Relaxed structures: RbZnP

Films of RbZnP with (11-20) faces were cut to different thicknesses. Each has the bulk's composition, and bare surfaces. Indices refer to the conventional cell of the ordered crystal (P-6m2). The in-plane lattice was held at the bulk's, and all atoms relaxed.

RbZnP (P-6m2), relaxed in r2SCAN+D3(BJ):
{"group": "P-6m2", "cell": {"a": 4.056, "c": 5.377}, "sites": [["P", "1f", "2/3", "1/3", 0.5], ["Rb", "1a", 0, 0, 0], ["Zn", "1d", "1/3", "2/3", 0.5]]}

The (11-20) surface of RbZnP (P-6m2), 6.1 Å film, relaxed in HSE06:
9
Lattice="5.4599 0 0 0 7.1151 0 0 0 17.0574" pbc="T T F"
Rb 0 3.872 5.965
P 2.73 5.833 6.343
Zn 2.73 0.819 7.027
P 2.73 2.533 8.529
Zn 2.73 4.993 8.529
Rb 0 7.002 8.529
Zn 2.73 0.819 10.031
P 2.73 5.833 10.715
Rb 0 3.872 11.093

The (11-20) surface of RbZnP (P-6m2), 6.1 Å film, relaxed in PBEsol:
9
Lattice="5.3622 0 0 0 7.0226 0 0 0 17.0574" pbc="T T F"
Rb 0 3.758 6.069
P 2.681 5.763 6.356
Zn 2.681 0.822 7.056
P 2.681 2.544 8.529
Zn 2.681 4.965 8.529
Rb 0 6.919 8.529
Zn 2.681 0.822 10.001
P 2.681 5.763 10.701
Rb 0 3.758 10.988

The (11-20) surface of RbZnP (P-6m2), 6.1 Å film, relaxed in r2SCAN:
9
Lattice="5.4416 0 0 0 7.0618 0 0 0 17.0574" pbc="T T F"
Rb 0 3.772 6.018
P 2.721 5.81 6.355
Zn 2.721 0.83 7.049
P 2.721 2.547 8.529
Zn 2.721 4.985 8.529
Rb 0 6.955 8.529
Zn 2.721 0.83 10.008
P 2.721 5.81 10.702
Rb 0 3.772 11.039

The (11-20) surface of RbZnP (P-6m2), 6.1 Å film, relaxed in r2SCAN+D3(BJ):
9
Lattice="5.377 0 0 0 7.0264 0 0 0 17.0574" pbc="T T F"
Rb 0 3.726 6.027
P 2.688 5.785 6.353
Zn 2.688 0.839 7.041
P 2.688 2.545 8.529
Zn 2.688 4.967 8.529
Rb 0 6.921 8.529
Zn 2.688 0.839 10.016
P 2.688 5.785 10.704
Rb 0 3.726 11.031

The (11-20) surface of RbZnP (P-6m2), 8.1 Å film, relaxed in HSE06:
12
Lattice="5.4599 0 0 0 7.1151 0 0 0 19.0861" pbc="T T F"
Rb 0 3.908 5.837
P 2.73 5.825 6.316
Zn 2.73 0.779 7.068
Zn 2.73 4.841 8.415
P 2.73 2.451 8.561
Rb 0 7.098 8.655
Rb 0 3.54 10.431
P 2.73 6.009 10.525
Zn 2.73 1.284 10.671
Zn 2.73 4.337 12.019
P 2.73 2.268 12.77
Rb 0 0.351 13.249

The (11-20) surface of RbZnP (P-6m2), 8.1 Å film, relaxed in PBEsol:
12
Lattice="5.3622 0 0 0 7.0226 0 0 0 19.0861" pbc="T T F"
Rb 0 3.765 5.984
P 2.681 5.747 6.355
Zn 2.681 0.783 7.088
Zn 2.681 4.811 8.448
P 2.681 2.451 8.561
Rb 0 0 8.658
Rb 0 3.512 10.428
P 2.681 5.962 10.525
Zn 2.681 1.3 10.638
Zn 2.681 4.294 11.999
P 2.681 2.236 12.731
Rb 0 0.253 13.102

The (11-20) surface of RbZnP (P-6m2), 8.1 Å film, relaxed in r2SCAN:
12
Lattice="5.4416 0 0 0 7.0618 0 0 0 19.0861" pbc="T T F"
Rb 0 3.779 5.926
P 2.721 5.795 6.348
Zn 2.721 0.792 7.082
Zn 2.721 4.832 8.437
P 2.721 2.46 8.557
Rb 0 7.059 8.644
Rb 0 3.528 10.442
P 2.721 5.991 10.53
Zn 2.721 1.301 10.649
Zn 2.721 4.323 12.005
P 2.721 2.264 12.738
Rb 0 0.248 13.16

The (11-20) surface of RbZnP (P-6m2), 8.1 Å film, relaxed in r2SCAN+D3(BJ):
12
Lattice="5.377 0 0 0 7.0264 0 0 0 19.0861" pbc="T T F"
Rb 0 3.72 5.953
P 2.688 5.768 6.347
Zn 2.688 0.798 7.073
Zn 2.688 4.819 8.438
P 2.688 2.456 8.556
Rb 0 0.006 8.651
Rb 0 3.519 10.435
P 2.688 5.969 10.531
Zn 2.688 1.306 10.648
Zn 2.688 4.311 12.013
P 2.688 2.254 12.74
Rb 0 0.206 13.133

The (11-20) surface of RbZnP (P-6m2), 10.1 Å film, relaxed in HSE06:
15
Lattice="5.4599 0 0 0 7.1151 0 0 0 21.1148" pbc="T T F"
Rb 0 3.884 5.856
P 2.73 5.821 6.32
Zn 2.73 0.784 7.05
Zn 2.73 4.858 8.438
P 2.73 2.463 8.542
Rb 0 7.066 8.538
Zn 2.73 1.192 10.557
Rb 0 3.591 10.557
P 2.73 5.944 10.557
P 2.73 2.463 12.573
Rb 0 7.066 12.576
Zn 2.73 4.858 12.677
Zn 2.73 0.784 14.065
P 2.73 5.821 14.795
Rb 0 3.884 15.259

The (11-20) surface of RbZnP (P-6m2), 10.1 Å film, relaxed in PBEsol:
15
Lattice="5.3622 0 0 0 7.0226 0 0 0 21.1148" pbc="T T F"
Rb 0 3.748 6.001
P 2.681 5.741 6.36
Zn 2.681 0.779 7.093
Zn 2.681 4.818 8.465
P 2.681 2.454 8.568
Rb 0 6.986 8.573
Zn 2.681 1.193 10.557
Rb 0 3.565 10.557
P 2.681 5.882 10.557
P 2.681 2.454 12.547
Rb 0 6.986 12.542
Zn 2.681 4.818 12.65
Zn 2.681 0.779 14.022
P 2.681 5.741 14.755
Rb 0 3.748 15.113

The (11-20) surface of RbZnP (P-6m2), 10.1 Å film, relaxed in r2SCAN:
15
Lattice="5.4416 0 0 0 7.0618 0 0 0 21.1148" pbc="T T F"
Rb 0 3.761 5.938
P 2.721 5.787 6.349
Zn 2.721 0.787 7.08
Zn 2.721 4.841 8.455
P 2.721 2.463 8.555
Rb 0 7.023 8.551
Zn 2.721 1.199 10.557
Rb 0 3.584 10.557
P 2.721 5.917 10.557
P 2.721 2.463 12.56
Rb 0 7.023 12.564
Zn 2.721 4.841 12.66
Zn 2.721 0.787 14.035
P 2.721 5.787 14.765
Rb 0 3.761 15.177

The (11-20) surface of RbZnP (P-6m2), 10.1 Å film, relaxed in r2SCAN+D3(BJ):
15
Lattice="5.377 0 0 0 7.0264 0 0 0 21.1148" pbc="T T F"
Rb 0 3.702 5.971
P 2.688 5.758 6.351
Zn 2.688 0.79 7.076
Zn 2.688 4.825 8.458
P 2.688 2.457 8.558
Rb 0 6.993 8.568
Zn 2.688 1.202 10.557
Rb 0 3.577 10.557
P 2.688 5.893 10.557
Rb 0 6.993 12.546
P 2.688 2.457 12.557
Zn 2.688 4.825 12.657
Zn 2.688 0.79 14.039
P 2.688 5.758 14.764
Rb 0 3.702 15.144

The (11-20) surface of RbZnP (P-6m2), 12.2 Å film, relaxed in HSE06:
18
Lattice="5.4599 0 0 0 7.1151 0 0 0 23.1435" pbc="T T F"
Rb 0 3.891 5.823
P 2.73 5.816 6.308
Zn 2.73 0.779 7.038
Zn 2.73 4.847 8.421
P 2.73 2.452 8.536
Rb 0 7.069 8.55
Rb 0 3.583 10.458
P 2.73 5.946 10.54
Zn 2.73 1.193 10.573
P 2.73 2.388 12.604
Zn 2.73 4.751 12.57
Rb 0 0.025 12.686
Rb 0 3.511 14.594
P 2.73 6.009 14.608
Zn 2.73 1.29 14.722
Zn 2.73 4.337 16.105
P 2.73 2.259 16.835
Rb 0 0.333 17.32

The (11-20) surface of RbZnP (P-6m2), 12.2 Å film, relaxed in PBEsol:
18
Lattice="5.3622 0 0 0 7.0226 0 0 0 23.1435" pbc="T T F"
Rb 0 3.743 5.992
P 2.681 5.731 6.369
Zn 2.681 0.774 7.089
Zn 2.681 4.806 8.471
P 2.681 2.442 8.568
Rb 0 6.986 8.594
Rb 0 3.554 10.485
Zn 2.681 1.193 10.574
P 2.681 5.884 10.562
P 2.681 2.372 12.581
Zn 2.681 4.705 12.57
Rb 0 0.043 12.659
Rb 0 3.474 14.55
P 2.681 5.954 14.575
Zn 2.681 1.295 14.673
Zn 2.681 4.285 16.055
P 2.681 2.22 16.775
Rb 0 0.232 17.152

The (11-20) surface of RbZnP (P-6m2), 12.2 Å film, relaxed in r2SCAN:
18
Lattice="5.4416 0 0 0 7.0618 0 0 0 23.1435" pbc="T T F"
Rb 0 3.757 5.921
P 2.721 5.778 6.352
Zn 2.721 0.781 7.072
Zn 2.721 4.829 8.454
P 2.721 2.451 8.551
Rb 0 7.023 8.565
Rb 0 3.574 10.475
Zn 2.721 1.2 10.573
P 2.721 5.918 10.555
P 2.721 2.387 12.588
Zn 2.721 4.731 12.57
Rb 0 0.043 12.668
Rb 0 3.492 14.579
P 2.721 5.982 14.593
Zn 2.721 1.298 14.69
Zn 2.721 4.312 16.072
P 2.721 2.247 16.792
Rb 0 0.226 17.222

The (11-20) surface of RbZnP (P-6m2), 12.2 Å film, relaxed in r2SCAN+D3(BJ):
18
Lattice="5.377 0 0 0 7.0264 0 0 0 23.1435" pbc="T T F"
Rb 0 3.695 5.962
P 2.688 5.747 6.358
Zn 2.688 0.783 7.072
Zn 2.688 4.812 8.461
P 2.688 2.444 8.557
Rb 0 6.992 8.589
Rb 0 3.564 10.486
Zn 2.688 1.203 10.575
P 2.688 5.894 10.559
P 2.688 2.38 12.584
Zn 2.688 4.716 12.569
Rb 0 0.051 12.657
Rb 0 3.479 14.554
P 2.688 5.957 14.586
Zn 2.688 1.298 14.682
Zn 2.688 4.296 16.072
P 2.688 2.233 16.786
Rb 0 0.182 17.181
